Relaxed structures: Ta3Si

The amount of Bi in Ta3Si was varied, by putting it in place of one Si atom in cells of 32 and 16 atoms. In each cell the atoms and the lattice relaxed.

Bi substituting for Si in Ta3Si (Pm-3n), 12.5% Bi, relaxed in PBE (Quantum ESPRESSO):
{"group": "Im-3", "cell": {"a": 10.32}, "sites": [["Bi", "2a", 0, 0, 0], ["Si", "6b", 0, 0, 0.5], ["Si", "8c", 0.25, 0.25, 0.25], ["Ta", "24g", 0, 0.2487, 0.3748], ["Ta", "24g", 0, 0.2613, 0.1263]]}

Bi substituting for Si in Ta3Si (Pm-3n), 25% Bi, relaxed in PBE (Quantum ESPRESSO):
{"group": "Fm-3", "cell": {"a": 10.395}, "sites": [["Bi", "4a", 0, 0, 0], ["Si", "4b", 0, 0, 0.5], ["Si", "8c", 0.25, 0.25, 0.25], ["Ta", "48h", 0, 0.1261, 0.2612]]}
